Relaxed structures from a DFT study of Si on La's site in La2O3 (Ia-3)

They can include metastable forms and reference structures, such as a clean host or a free molecule. Learned potentials proposed many of the starting structures, and made any amorphous part.

A periodic cell (La31O48Si, charge +1), relaxed in r2SCAN:
80
Lattice="0 0 -11.3787 0 11.3787 0 11.3787 0 0" pbc="T T T"
La 0.011 5.678 -11.36
La 2.821 3.15 -11.273
O 10.418 10.387 -10.812
O 4.106 1.446 -10.219
O 7.253 4.226 -10.233
O 1.641 7.175 -10.186
O 1.503 10.369 -10.084
O 1.193 4.149 -9.87
O 6.892 7.292 -9.95
O 4.496 9.744 -9.907
O 7.136 1.079 -9.82
O 4.207 4.478 -9.816
O 9.957 7.032 -9.767
O 9.927 1.965 -9.692
La 5.734 2.816 -8.874
La 0.117 8.557 -8.889
La 8.985 0.134 -8.624
La 8.235 5.682 -8.552
La 3.18 0.031 -8.538
La 2.558 5.687 -8.492
La 11.376 2.882 -8.187
La 5.722 8.536 -8.21
O 4.253 6.855 -7.252
O 10.286 9.845 -7.302
O 7.205 10.248 -7.338
O 1.464 1.124 -7.25
O 4.509 1.579 -7.17
O 6.879 4.097 -7.166
O 9.933 4.574 -7.237
O 1.189 7.344 -7.163
O 7.306 7.142 -6.876
O 4.085 9.914 -6.868
O 9.801 1.427 -6.79
O 1.623 4.255 -6.797
La 8.565 8.889 -5.773
La 0.006 0.005 -5.667
La 2.847 2.489 -5.662
La 8.54 3.167 -5.662
La 0.012 5.709 -5.677
La 5.71 5.67 -5.691
La 5.698 11.366 -5.718
La 2.883 8.207 -5.644
O 7.218 1.458 -4.569
O 4.105 4.196 -4.521
O 9.81 7.183 -4.518
O 1.631 9.919 -4.387
O 6.843 9.73 -4.305
O 10.251 4.127 -4.205
O 4.531 7.223 -4.218
O 9.928 10.191 -4.161
O 4.173 1.103 -4.058
O 1.185 1.553 -4.123
O 7.163 4.526 -4.086
O 1.456 6.862 -4.056
La 5.681 2.809 -3.166
La 11.334 8.521 -3.16
La 8.184 0 -2.88
La 3.163 5.62 -2.836
La 8.878 5.693 -2.84
La 2.473 11.362 -2.793
La 5.713 8.508 -2.562
La 11.275 2.827 -2.49
O 9.612 1.474 -1.937
O 7.216 6.892 -1.552
O 4.176 10.147 -1.619
O 6.717 1.509 -1.475
O 1.477 4.427 -1.5
O 10.23 7.272 -1.453
O 4.483 4.042 -1.429
O 4.15 7.088 -1.197
O 1.026 9.775 -1.223
O 7.272 9.893 -1.155
O 9.807 4.308 -1.107
O 1.046 0.906 -0.613
La 8.539 2.501 -0.05
La 8.561 8.239 -0.075
La 5.727 5.648 -0.013
La 2.99 8.746 -0.016
Si 0.532 10.831 -0.004
La 5.694 11.359 -0.011

A periodic cell (La31O48Si, charge -1), relaxed in r2SCAN:
80
Lattice="0 0 -11.3787 0 11.3787 0 11.3787 0 0" pbc="T T T"
La 5.737 0.015 -11.356
La 2.809 3.144 -11.357
La 2.832 8.879 -11.3
O 10.483 1.524 -10.306
O 1.567 7.094 -10.274
O 4.104 1.472 -10.237
O 7.256 4.236 -10.213
O 1.18 4.109 -9.938
O 9.914 6.709 -9.869
O 6.805 7.223 -9.927
O 4.671 9.856 -9.895
O 7.211 1.245 -9.777
O 4.188 4.495 -9.817
O 9.307 9.567 -9.769
O 1.715 9.89 -9.398
La 5.674 2.856 -8.852
La 11.328 8.562 -8.888
La 2.494 5.705 -8.566
La 8.206 5.708 -8.555
La 8.845 11.338 -8.532
La 3.197 11.354 -8.504
La 0.051 2.827 -8.259
La 5.749 8.567 -8.209
O 1.485 1.199 -7.255
O 9.92 4.486 -7.337
O 4.23 6.864 -7.308
O 6.837 4.126 -7.162
O 1.117 7.236 -7.184
O 7.171 10.283 -7.21
O 4.561 1.623 -7.09
O 10.275 9.82 -7.064
O 9.839 1.503 -6.927
O 1.573 4.195 -6.889
O 7.292 7.174 -6.84
O 4.169 9.911 -6.815
La 0.012 0.02 -5.695
La 2.842 2.512 -5.651
La 8.521 3.16 -5.739
La 5.676 5.715 -5.698
La 11.359 5.688 -5.744
La 2.82 8.22 -5.748
La 8.561 8.894 -5.674
La 5.676 11.376 -5.63
O 9.776 7.141 -4.572
O 1.621 9.974 -4.598
O 7.307 1.455 -4.508
O 4.092 4.252 -4.524
O 10.178 4.103 -4.278
O 1.167 1.598 -4.151
O 1.456 6.808 -4.176
O 4.509 7.312 -4.239
O 6.883 9.805 -4.181
O 7.13 4.523 -4.141
O 9.937 10.26 -4.081
O 4.196 1.154 -4.037
La 5.687 2.849 -3.17
La 0.027 8.516 -3.171
La 8.823 5.719 -2.885
La 3.162 5.739 -2.843
La 2.442 11.295 -2.769
La 8.248 11.361 -2.813
La 11.346 2.927 -2.572
La 5.65 8.579 -2.493
O 1.596 9.362 -1.758
O 1.474 4.483 -1.633
O 7.096 6.844 -1.639
O 9.977 1.23 -1.51
O 6.915 1.636 -1.465
O 4.491 4.077 -1.469
O 10.206 7.261 -1.513
O 4.279 10.35 -1.546
O 9.748 4.254 -1.218
O 7.28 9.926 -1.177
O 4.125 7.161 -1.129
O 1.161 1.406 -0.9
Si 11.108 0.572 -0.283
La 8.508 2.595 -0.008
La 0.001 5.713 -0.04
La 5.663 5.687 -0.012
La 8.523 8.193 -0.007

A periodic cell (La31O48Si, atomic moments summing to 0.5 μB), relaxed in r2SCAN:
80
Lattice="0 0 -11.3787 0 11.3787 0 11.3787 0 0" pbc="T T T"
La 8.461 2.592 -11.377
La 5.722 11.374 -11.362
La 2.838 3.167 -11.338
La 2.807 8.895 -11.325
O 10.517 1.497 -10.254
O 1.565 7.096 -10.273
O 4.114 1.474 -10.249
O 7.255 4.231 -10.224
O 1.17 4.104 -9.933
O 9.907 6.733 -9.864
O 6.822 7.238 -9.925
O 9.484 9.697 -9.946
O 4.644 9.848 -9.905
O 7.218 1.238 -9.785
O 4.186 4.5 -9.816
O 1.651 9.967 -9.499
La 11.342 8.561 -8.901
La 5.668 2.85 -8.845
La 2.492 5.705 -8.554
La 8.205 5.706 -8.547
La 8.856 11.316 -8.535
La 3.175 11.363 -8.528
La 0.07 2.842 -8.217
La 5.727 8.555 -8.211
O 9.924 4.491 -7.323
O 4.224 6.859 -7.306
O 1.484 1.191 -7.236
O 6.846 4.114 -7.167
O 1.135 7.25 -7.176
O 7.174 10.256 -7.241
O 4.56 1.612 -7.105
O 10.253 9.811 -7.085
O 9.839 1.49 -6.934
O 1.571 4.197 -6.872
O 7.287 7.164 -6.844
O 4.146 9.915 -6.836
La 0.01 0.007 -5.694
La 2.86 2.503 -5.656
La 8.522 3.155 -5.741
La 5.675 5.703 -5.705
La 11.36 5.706 -5.738
La 2.832 8.214 -5.733
La 8.553 8.874 -5.679
La 5.675 11.371 -5.655
O 9.772 7.138 -4.556
O 1.625 9.96 -4.569
O 7.307 1.447 -4.516
O 4.1 4.237 -4.521
O 10.193 4.096 -4.27
O 1.454 6.818 -4.151
O 4.515 7.295 -4.24
O 6.88 9.806 -4.189
O 4.21 1.149 -4.051
O 1.169 1.592 -4.134
O 7.137 4.517 -4.148
O 9.932 10.253 -4.079
La 5.695 2.849 -3.179
La 0.023 8.519 -3.164
La 3.168 5.72 -2.85
La 8.816 5.709 -2.879
La 2.452 11.299 -2.788
La 8.218 11.34 -2.841
La 11.344 2.937 -2.6
La 5.647 8.559 -2.499
O 1.418 9.539 -1.651
O 1.464 4.446 -1.645
O 7.098 6.838 -1.63
O 4.256 10.314 -1.558
O 6.936 1.631 -1.468
O 4.503 4.079 -1.463
O 10.202 7.249 -1.504
O 10.039 1.096 -1.428
O 9.754 4.2 -1.224
O 7.274 9.921 -1.188
O 4.1 7.16 -1.145
O 1.19 1.387 -0.814
Si 11.154 0.746 -0.219
La 5.658 5.702 -0.012
La 11.374 5.705 -0.028
La 8.525 8.193 -0.003

A periodic cell (La31O48Si, charge +1), relaxed in r2SCAN:
80
Lattice="0 0 -11.3787 0 11.3787 0 11.3787 0 0" pbc="T T T"
La 0.04 0.066 -11.356
La 8.502 2.52 -11.376
La 2.784 3.167 -11.351
La 8.524 8.225 -11.352
La 2.916 8.861 -11.376
La 5.675 5.684 -11.345
La 5.671 11.303 -11.346
O 4.888 9.409 -10.291
O 7.249 4.215 -10.225
O 1.601 7.198 -10.194
O 9.893 9.943 -10.204
O 10.207 1.604 -9.902
O 1.141 4.125 -9.93
O 6.902 7.224 -9.872
O 7.106 1.143 -9.791
O 4.19 4.431 -9.766
O 9.96 6.899 -9.779
O 3.677 0.994 -9.559
O 1.761 10.435 -9.513
La 5.665 2.796 -8.771
La 0.042 8.553 -8.842
La 2.513 5.687 -8.536
La 8.216 5.69 -8.537
Si 2.784 11.376 -8.538
La 8.863 11.377 -8.538
La 5.668 8.584 -8.302
La 0.045 2.825 -8.227
O 1.765 0.941 -7.564
O 3.669 10.378 -7.517
O 9.959 4.478 -7.294
O 4.19 6.948 -7.31
O 7.105 10.238 -7.281
O 6.904 4.15 -7.2
O 10.209 9.779 -7.169
O 1.143 7.255 -7.142
O 9.891 1.436 -6.872
O 1.602 4.181 -6.874
O 4.889 1.965 -6.782
O 7.248 7.162 -6.845
La 5.673 0.075 -5.721
La 2.919 2.517 -5.7
La 8.528 3.156 -5.718
La 5.67 5.692 -5.732
La 11.361 5.666 -5.693
La 2.787 8.215 -5.723
La 8.503 8.858 -5.7
La 0.037 11.318 -5.713
O 7.269 1.426 -4.556
O 4.067 4.236 -4.501
O 9.791 7.152 -4.519
O 1.612 9.898 -4.534
O 1.143 1.569 -4.299
O 4.504 7.322 -4.277
O 10.193 4.096 -4.232
O 1.478 6.879 -4.158
O 6.841 9.802 -4.227
O 4.211 1.127 -4.078
O 7.131 4.526 -4.142
O 9.955 10.232 -4.135
La 5.678 2.837 -3.181
La 11.37 8.536 -3.158
La 2.501 0 -2.849
La 8.2 0 -2.847
La 3.162 5.691 -2.847
La 8.831 5.688 -2.845
La 11.365 2.842 -2.536
La 5.669 8.547 -2.511
O 9.955 1.144 -1.558
O 7.129 6.859 -1.555
O 4.208 10.258 -1.611
O 6.838 1.573 -1.465
O 1.477 4.498 -1.54
O 10.19 7.287 -1.461
O 4.501 4.057 -1.419
O 1.14 9.814 -1.395
O 1.614 1.482 -1.162
O 9.794 4.227 -1.172
O 4.067 7.141 -1.191
O 7.268 9.952 -1.139
La 11.364 5.717 -0.004

A periodic cell (La31O48Si, charge -1), relaxed in r2SCAN:
80
Lattice="0 0 -11.3787 0 11.3787 0 11.3787 0 0" pbc="T T T"
La 8.52 2.484 -11.363
La 5.618 5.73 -11.354
La 11.365 5.674 -11.377
La 8.498 8.192 -11.372
La 5.683 11.331 -11.351
La 2.834 8.898 -11.297
La 0.004 11.346 -11.338
O 4.564 1.854 -10.853
O 7.212 4.192 -10.241
O 1.592 7.078 -10.219
O 4.855 9.384 -10.229
O 9.673 9.914 -10.187
O 1.234 9.988 -9.951
O 10.226 1.578 -9.867
O 1.113 4.089 -9.891
O 6.896 7.205 -9.862
O 4.182 4.564 -9.758
O 9.891 6.797 -9.822
O 7.178 1.127 -9.748
La 5.618 2.779 -8.974
La 11.331 8.497 -8.869
La 8.178 5.63 -8.56
La 2.489 5.685 -8.533
La 8.854 11.376 -8.503
La 5.682 8.566 -8.288
La 0.066 2.791 -8.208
Si 3.257 0.287 -7.893
O 9.95 4.457 -7.324
O 4.2 6.955 -7.304
O 6.815 4.06 -7.169
O 7.091 10.237 -7.242
O 1.792 0.887 -7.15
O 4.375 1.519 -7.144
O 1.143 7.252 -7.135
O 10.183 9.773 -7.125
O 7.278 7.131 -6.866
O 3.781 10.302 -6.895
O 9.906 1.448 -6.825
O 1.575 4.168 -6.829
La 8.528 3.158 -5.719
La 5.677 5.701 -5.728
La 11.354 5.681 -5.698
La 2.798 8.255 -5.725
La 8.501 8.844 -5.691
La 0.029 11.299 -5.668
La 5.683 0.016 -5.629
La 2.834 2.553 -5.565
O 7.263 1.462 -4.574
O 4.116 4.26 -4.539
O 9.761 7.128 -4.534
O 1.57 9.891 -4.493
O 4.508 7.33 -4.285
O 1.126 1.583 -4.222
O 10.188 4.095 -4.24
O 1.444 6.872 -4.17
O 6.804 9.795 -4.247
O 4.239 1.214 -4.056
O 7.145 4.54 -4.14
O 9.918 10.188 -4.117
La 11.369 8.522 -3.155
La 5.708 2.872 -3.113
La 3.154 5.739 -2.867
La 8.834 5.678 -2.84
La 2.5 11.371 -2.802
La 8.215 11.374 -2.842
La 11.341 2.827 -2.505
La 5.647 8.55 -2.493
O 9.91 1.147 -1.582
O 1.426 4.542 -1.647
O 7.109 6.832 -1.576
O 4.21 10.245 -1.625
O 6.948 1.58 -1.52
O 4.519 4.224 -1.526
O 10.191 7.261 -1.462
O 1.143 9.81 -1.508
O 1.554 1.468 -1.16
O 9.758 4.21 -1.16
O 4.045 7.164 -1.207
O 7.315 9.89 -1.238
La 2.846 3.187 -0.053

A periodic cell (La31O48Si, atomic moments summing to 0.4 μB), relaxed in r2SCAN:
80
Lattice="0 0 -11.3787 0 11.3787 0 11.3787 0 0" pbc="T T T"
La 0.025 0.069 -11.357
La 8.506 2.523 -11.372
La 8.526 8.235 -11.364
La 2.921 8.852 -11.374
La 5.626 11.349 -11.373
La 5.673 5.706 -11.349
O 4.848 9.428 -10.267
O 7.251 4.229 -10.228
O 1.595 7.184 -10.2
O 9.88 9.939 -10.194
O 10.201 1.597 -9.889
O 1.128 4.113 -9.925
O 6.909 7.25 -9.872
O 7.103 1.154 -9.796
O 4.193 4.431 -9.782
O 9.96 6.893 -9.781
O 3.688 0.973 -9.497
O 1.758 10.418 -9.471
La 5.653 2.788 -8.789
La 0.041 8.547 -8.843
La 2.513 5.672 -8.554
La 8.859 0.002 -8.534
La 8.213 5.688 -8.54
Si 2.783 11.358 -8.498
La 5.658 8.589 -8.312
La 0.042 2.822 -8.228
O 1.755 0.922 -7.527
O 3.671 10.36 -7.464
O 9.957 4.483 -7.294
O 4.188 6.936 -7.318
O 7.11 10.233 -7.294
O 6.899 4.15 -7.202
O 10.212 9.775 -7.166
O 1.136 7.248 -7.147
O 9.885 1.433 -6.858
O 1.599 4.179 -6.879
O 4.891 1.977 -6.797
O 7.253 7.155 -6.843
La 5.675 0.085 -5.736
La 2.924 2.511 -5.698
La 8.506 3.156 -5.707
La 5.671 5.676 -5.723
La 11.363 5.659 -5.69
La 2.785 8.221 -5.725
La 8.502 8.857 -5.7
La 0.054 11.317 -5.696
O 7.263 1.429 -4.556
O 4.061 4.225 -4.503
O 9.797 7.152 -4.523
O 1.623 9.904 -4.52
O 1.145 1.579 -4.288
O 4.501 7.313 -4.292
O 10.18 4.1 -4.237
O 1.474 6.892 -4.168
O 6.845 9.803 -4.25
O 4.207 1.101 -4.132
O 7.125 4.527 -4.13
O 9.965 10.227 -4.138
La 0.004 8.55 -3.153
La 5.636 2.797 -3.11
La 3.173 5.702 -2.853
La 2.551 0.049 -2.789
La 8.208 0 -2.848
La 8.829 5.692 -2.846
La 11.359 2.837 -2.534
La 5.682 8.544 -2.527
O 9.951 1.134 -1.553
O 1.482 4.502 -1.572
O 4.206 10.17 -1.642
O 6.936 1.585 -1.491
O 4.528 4.187 -1.455
O 7.144 6.859 -1.549
O 10.204 7.286 -1.461
O 1.142 9.823 -1.381
O 9.794 4.232 -1.175
O 4.072 7.155 -1.19
O 7.27 9.94 -1.175
O 1.514 1.504 -1.146
La 2.835 3.142 -0.047
La 11.372 5.696 -0.002

A periodic cell (La31O48Si, charge +1), relaxed in r2SCAN:
80
Lattice="0 0 -11.3787 0 11.3787 0 11.3787 0 0" pbc="T T T"
La 8.527 2.503 -11.366
La 5.715 5.631 -11.371
La 11.354 5.682 -11.35
La 8.578 8.214 -11.369
La 0.057 0.072 -11.343
La 2.792 3.173 -11.347
O 7.291 4.215 -10.209
O 1.586 7.169 -10.221
O 9.942 9.921 -10.211
O 4.448 9.728 -9.968
O 10.208 1.572 -9.915
O 1.177 4.124 -9.921
O 6.842 7.303 -9.916
O 7.125 1.111 -9.829
O 4.225 4.403 -9.761
O 9.954 6.905 -9.752
O 3.921 0.874 -9.668
O 1.93 10.343 -9.583
Si 3.448 10.785 -9.065
La 5.696 2.774 -8.763
La 0.07 8.556 -8.832
La 2.53 5.681 -8.528
La 8.221 5.689 -8.521
La 8.864 11.362 -8.536
La 0 2.841 -8.186
La 5.73 8.501 -8.224
O 3.843 10.321 -7.528
O 4.214 6.935 -7.285
O 7.114 10.198 -7.285
O 6.9 4.162 -7.198
O 9.916 4.544 -7.243
O 10.217 9.773 -7.173
O 1.313 1.318 -7.124
O 1.165 7.28 -7.144
O 9.717 1.439 -6.866
O 1.62 4.28 -6.856
O 4.883 1.971 -6.791
O 7.238 7.163 -6.849
La 0.022 0.022 -5.72
La 5.669 0.085 -5.743
La 2.833 2.471 -5.747
La 8.513 3.165 -5.705
La 5.649 5.653 -5.716
La 11.376 5.674 -5.686
La 2.785 8.215 -5.7
La 8.527 8.869 -5.687
O 7.256 1.432 -4.531
O 4.067 4.236 -4.485
O 9.785 7.149 -4.513
O 1.622 9.911 -4.54
O 4.502 7.305 -4.268
O 1.154 1.555 -4.157
O 10.212 4.088 -4.215
O 6.836 9.805 -4.234
O 4.216 1.076 -4.089
O 7.115 4.525 -4.115
O 1.488 6.894 -4.14
O 9.898 10.205 -4.088
La 5.647 2.816 -3.21
La 11.352 8.548 -3.182
La 2.511 -0.001 -2.854
La 3.162 5.661 -2.86
La 8.203 11.372 -2.863
La 8.848 5.673 -2.839
La 0.004 2.835 -2.515
La 5.706 8.514 -2.543
O 7.164 6.845 -1.553
O 4.236 10.173 -1.582
O 9.96 1.124 -1.541
O 6.812 1.565 -1.453
O 1.488 4.501 -1.515
O 10.223 7.266 -1.458
O 4.507 4.04 -1.42
O 1.137 9.785 -1.412
O 4.126 7.102 -1.184
O 1.642 1.462 -1.117
O 9.787 4.216 -1.15
O 7.266 9.928 -1.113
La 2.832 8.753 -0.127
La 5.711 11.359 -0.052

A periodic cell (La31O48Si, atomic moments summing to 0.5 μB), relaxed in r2SCAN:
80
Lattice="0 0 -11.3787 0 11.3787 0 11.3787 0 0" pbc="T T T"
La 2.778 3.168 -11.373
La 5.676 5.693 -11.336
La 8.512 8.212 -11.341
La 5.676 11.284 -11.342
O 7.257 4.213 -10.219
O 1.596 7.236 -10.212
O 4.786 9.501 -10.155
O 9.881 9.937 -10.229
O 10.188 1.627 -9.95
O 1.119 4.151 -9.953
O 3.504 1.229 -9.865
O 6.91 7.204 -9.891
O 7.087 1.15 -9.791
O 4.191 4.447 -9.793
O 9.967 6.893 -9.765
O 1.65 10.58 -9.702
La 0.035 8.545 -8.859
Si 2.635 0.242 -8.831
La 5.667 2.822 -8.785
La 8.88 0.004 -8.556
La 2.508 5.692 -8.542
La 8.211 5.693 -8.531
La 11.372 2.882 -8.265
La 5.662 8.573 -8.165
O 1.683 1.081 -7.741
O 9.943 4.512 -7.282
O 4.211 6.78 -7.301
O 7.22 10.239 -7.302
O 6.906 4.108 -7.194
O 1.131 7.256 -7.171
O 10.25 9.789 -7.186
O 9.89 1.448 -6.883
O 4.802 1.858 -6.901
O 1.588 4.186 -6.881
O 7.28 7.14 -6.833
O 4.439 9.623 -6.42
La 2.935 2.508 -5.736
La 8.547 3.147 -5.696
La 0.004 5.679 -5.692
La 5.689 5.658 -5.711
La 2.883 8.166 -5.662
La 8.536 8.858 -5.707
La 0.028 11.311 -5.712
La 5.703 11.376 -5.714
O 7.346 1.461 -4.475
O 4.078 4.189 -4.523
O 9.805 7.157 -4.525
O 1.579 9.888 -4.533
O 1.157 1.564 -4.334
O 10.204 4.109 -4.238
O 4.554 7.178 -4.184
O 6.947 9.764 -4.176
O 9.977 10.252 -4.154
O 4.223 1.153 -4.074
O 7.151 4.51 -4.124
O 1.448 6.812 -4.057
La 5.695 2.812 -3.172
La 0.009 8.526 -3.164
La 8.838 5.698 -2.855
La 2.52 11.372 -2.887
La 3.184 5.654 -2.833
La 8.211 11.37 -2.842
La 11.371 2.854 -2.562
La 5.693 8.523 -2.536
O 9.931 1.181 -1.602
O 1.453 4.503 -1.558
O 7.137 6.851 -1.563
O 4.226 10.235 -1.618
O 10.182 7.297 -1.459
O 6.822 1.549 -1.443
O 4.516 4.05 -1.424
O 1.148 9.809 -1.427
O 1.585 1.483 -1.228
O 9.788 4.243 -1.178
O 4.078 7.142 -1.164
O 7.256 9.935 -1.104
La 11.373 0.064 -0.06
La 8.486 2.534 -0.016
La 11.372 5.732 -0.03
La 2.927 8.874 -0.011

A periodic cell (La31O48Si, atomic moments summing to 0.5 μB), relaxed in r2SCAN:
80
Lattice="0 0 -11.3787 0 11.3787 0 11.3787 0 0" pbc="T T T"
La 8.52 2.539 -11.365
La 2.785 3.153 -11.352
La 11.349 5.694 -11.36
La 5.694 5.654 -11.339
La 8.533 8.198 -11.337
O 7.287 4.235 -10.19
O 1.582 7.214 -10.216
O 9.901 9.918 -10.221
O 3.775 1.128 -10.1
O 10.19 1.59 -9.936
O 1.147 4.129 -9.924
O 6.803 7.308 -9.9
O 7.099 1.132 -9.814
O 4.205 4.42 -9.767
O 4.322 9.949 -9.797
O 1.776 10.546 -9.829
O 9.942 6.905 -9.725
Si 3.232 11.149 -9.309
La 5.689 2.81 -8.769
La 0.035 8.551 -8.839
La 2.498 5.677 -8.513
La 8.191 5.715 -8.496
La 8.862 11.37 -8.536
La 11.365 2.843 -8.188
La 5.653 8.553 -8.084
O 4.199 6.798 -7.283
O 7.183 10.218 -7.294
O 6.888 4.138 -7.182
O 9.901 4.549 -7.245
O 1.125 7.277 -7.16
O 10.232 9.783 -7.18
O 1.305 1.3 -7.141
O 9.721 1.445 -6.863
O 4.804 1.863 -6.902
O 1.599 4.26 -6.844
O 7.225 7.165 -6.817
O 4.385 9.651 -6.451
La 2.847 2.452 -5.757
La 0.02 0.006 -5.708
La 5.68 0.01 -5.705
La 8.519 3.16 -5.684
La 5.637 5.636 -5.692
La 11.373 5.681 -5.684
La 8.538 8.87 -5.686
La 2.848 8.179 -5.636
O 7.317 1.469 -4.452
O 4.067 4.199 -4.486
O 9.774 7.147 -4.514
O 1.567 9.892 -4.495
O 1.157 1.547 -4.174
O 10.202 4.101 -4.217
O 4.527 7.184 -4.17
O 6.92 9.774 -4.172
O 7.124 4.528 -4.1
O 9.914 10.206 -4.087
O 4.223 1.114 -4.047
O 1.434 6.815 -4.039
La 5.66 2.819 -3.185
La 11.355 8.524 -3.167
La 2.515 11.373 -2.865
La 8.227 11.371 -2.858
La 3.162 5.633 -2.831
La 8.841 5.685 -2.836
La 5.71 8.493 -2.551
La 0 2.848 -2.533
O 9.925 1.175 -1.568
O 4.249 10.161 -1.556
O 1.452 4.507 -1.515
O 7.147 6.838 -1.545
O 6.814 1.567 -1.425
O 4.509 4.045 -1.406
O 10.188 7.274 -1.434
O 1.15 9.759 -1.419
O 1.582 1.466 -1.169
O 9.779 4.237 -1.144
O 4.108 7.117 -1.135
O 7.271 9.919 -1.097
La 2.833 8.79 -0.112
La 5.748 11.367 -0.064
La 11.375 0.066 -0.024

A periodic cell (La63O96Si, charge +1), relaxed in r2SCAN:
160
Lattice="-11.3787 -11.3787 0 -11.3787 0 -11.3787 0 -11.3787 -11.3787" pbc="T T T"
La -22.698 -22.694 -22.733
O -12.846 -12.821 -21.587
O -15.897 -15.487 -21.296
O -18.557 -18.339 -21.164
La -14.538 -17.063 -19.915
La -13.859 -11.379 -19.914
Si -8.581 -11.38 -19.913
La -17.054 -14.221 -19.582
La -11.322 -8.551 -19.6
O -9.601 -10.436 -18.943
O -18.527 -15.92 -18.673
O -15.575 -12.531 -18.655
O -15.852 -18.605 -18.578
O -12.509 -12.98 -18.538
O -17.862 -20.785 -18.152
O -21.152 -18.582 -18.249
O -15.485 -15.6 -18.216
O -12.848 -9.935 -18.238
La -17.083 -22.68 -17.094
La -14.239 -19.591 -17.08
La -17.075 -17.089 -17.086
La -19.908 -14.554 -17.069
La -14.215 -13.897 -17.069
La -17.058 -11.379 -17.073
La -11.319 -11.435 -17.087
La -8.456 -8.866 -17.072
La -11.37 -5.697 -17.066
O -15.493 -21.328 -15.916
O -18.681 -18.536 -15.88
O -12.956 -15.605 -15.894
O -9.75 -12.853 -15.916
O -15.469 -9.91 -15.917
O -10.222 -9.817 -15.666
O -12.549 -18.66 -15.597
O -18.215 -15.484 -15.621
O -15.884 -12.962 -15.599
O -12.544 -7.273 -15.61
O -15.615 -18.24 -15.493
O -21.3 -15.902 -15.489
O -9.883 -15.887 -15.527
O -12.788 -12.519 -15.514
O -7.161 -10.257 -15.439
La -17.072 -19.916 -14.548
La -11.373 -14.229 -14.546
La -19.594 -17.065 -14.225
La -13.91 -17.067 -14.22
La -14.548 -11.364 -14.221
La -8.865 -11.381 -14.204
La -3.169 -11.389 -14.221
La -13.894 -5.688 -14.221
La -11.376 -19.906 -13.899
La -17.073 -14.213 -13.897
La -5.69 -14.219 -13.888
La -11.383 -8.537 -13.902
O -15.614 -15.892 -12.951
O -18.538 -12.495 -13.004
O -12.845 -10.214 -12.96
O -9.921 -6.852 -12.959
O -12.789 -21.615 -12.929
O -9.882 -18.25 -12.921
O -7.151 -12.544 -12.947
O -12.547 -15.473 -12.846
O -10.227 -12.969 -12.836
O -21.602 -12.934 -12.779
O -15.937 -9.809 -12.836
O -4.51 -9.795 -12.846
O -6.841 -7.27 -12.827
O -12.542 -4.101 -12.837
O -18.679 -15.597 -12.567
O -12.956 -18.528 -12.549
O -7.267 -15.622 -12.541
O -15.491 -12.807 -12.526
O -4.09 -12.847 -12.528
O -9.804 -9.91 -12.541
O -12.96 -7.152 -12.529
La -8.584 -19.592 -11.353
La -11.388 -17.048 -11.381
La -14.236 -14.545 -11.359
La -19.836 -13.89 -11.377
La -8.529 -13.898 -11.373
La -11.39 -11.376 -11.367
La -5.683 -11.381 -11.373
La -14.255 -8.864 -11.376
La -2.842 -8.858 -11.376
La -8.534 -8.202 -11.377
La -17.063 -5.715 -11.361
La -11.371 -5.68 -11.382
La -5.698 -5.667 -11.36
La -14.202 -3.165 -11.368
La -17.082 -11.456 -11.343
O -17.863 -13.355 -10.294
O -9.785 -15.613 -10.216
O -12.972 -12.838 -10.21
O -7.265 -9.913 -10.225
O -15.498 -7.161 -10.209
O -4.11 -7.157 -10.226
O -9.773 -4.175 -10.197
O -10.234 -18.651 -9.933
O -15.853 -15.532 -9.866
O -6.843 -12.964 -9.912
O -12.568 -9.796 -9.91
O -1.136 -9.772 -9.906
O -10.217 -7.253 -9.913
O -12.827 -15.903 -9.799
O -9.915 -12.542 -9.792
O -15.667 -10.23 -9.786
O -4.201 -10.226 -9.79
O -7.152 -6.836 -9.776
O -12.797 -4.486 -9.774
O -19.069 -10.393 -9.558
O -9.601 -0.944 -9.507
La -11.38 -14.223 -8.857
La -5.684 -8.538 -8.866
La -17.094 -8.58 -8.765
La -11.322 -2.826 -8.845
La -8.857 -17.073 -8.534
La -13.914 -11.38 -8.532
La -8.198 -11.38 -8.534
La -8.86 -5.688 -8.535
La -3.159 -5.692 -8.526
La -5.711 -2.797 -8.301
La -11.381 -8.54 -8.21
O -7.695 -0.993 -7.511
O -15.667 -12.524 -7.276
O -9.918 -10.223 -7.277
O -12.828 -6.859 -7.268
O -1.418 -6.892 -7.295
O -7.179 -4.417 -7.287
O -10.21 -15.505 -7.157
O -12.564 -12.961 -7.157
O -6.842 -9.798 -7.157
O -4.52 -7.272 -7.151
O -10.234 -4.109 -7.136
O -12.974 -9.92 -6.855
O -9.788 -7.147 -6.852
O -4.12 -4.216 -6.855
O -7.261 -12.846 -6.847
La -14.25 -13.889 -5.692
La -11.389 -11.38 -5.696
La -8.53 -8.863 -5.701
La -2.826 -8.212 -5.699
La -11.391 -5.711 -5.686
La -5.688 -5.666 -5.709
La -8.584 -3.164 -5.719
O -9.802 -12.847 -4.529
O -7.271 -7.135 -4.528
O -1.581 -4.223 -4.535
O -6.872 -4.061 -4.261
O -10.226 -9.786 -4.232
O -4.554 -1.569 -4.229
O -12.844 -12.54 -4.103
O -7.15 -10.21 -4.122
O -4.226 -6.836 -4.126
La -11.379 -14.215 -3.164
La -5.689 -8.534 -3.179
La -8.861 -11.377 -2.867
La -8.193 -5.687 -2.846
O -4.225 -4.539 -1.565
O -6.873 -7.316 -1.431
O -9.747 -9.904 -1.155
